Relaxed structures: AgInSSe

In AgInSSe, one S atom in 7 was replaced by As or Bi. All runs used one cell of 28 atoms, in which the atoms and the lattice relaxed.

As substituting for S in AgInSSe (R3m), 1 in 7, relaxed in PBEsol (VASP):
{"group": "R3", "cell": {"a": 10.231, "c": 19.014}, "sites": [["Ag", "3a", 0, 0, 0.503], ["Ag", "9b", 0.0467, 0.2407, 0.1691], ["Ag", "9b", 0.1427, 0.7129, 0.504], ["As", "3a", 0, 0, 0.2455], ["In", "3a", 0, 0, 0.9972], ["In", "9b", 0.0454, 0.2364, 0.6629], ["In", "9b", 0.1431, 0.7153, 0.9957], ["S", "9b", 0.0423, 0.233, 0.918], ["S", "9b", 0.1444, 0.7117, 0.2517], ["Se", "3a", 0, 0, 0.7493], ["Se", "9b", 0.046, 0.2401, 0.4186], ["Se", "9b", 0.1384, 0.7124, 0.7483]]}

Bi substituting for S in AgInSSe (R3m), 1 in 7, relaxed in PBEsol (VASP):
{"group": "R3", "cell": {"a": 10.337, "c": 19.063}, "sites": [["Ag", "3a", 0, 0, 0.5024], ["Ag", "9b", 0.0544, 0.2658, 0.1676], ["Ag", "9b", 0.1429, 0.7119, 0.5046], ["Bi", "3a", 0, 0, 0.2373], ["In", "3a", 0, 0, 0.9993], ["In", "9b", 0.0419, 0.2335, 0.6634], ["In", "9b", 0.1335, 0.7224, 0.9977], ["S", "9b", 0.0378, 0.2284, 0.9188], ["S", "9b", 0.1435, 0.7074, 0.2516], ["Se", "3a", 0, 0, 0.7501], ["Se", "9b", 0.0529, 0.2384, 0.4153], ["Se", "9b", 0.1444, 0.7188, 0.7513]]}
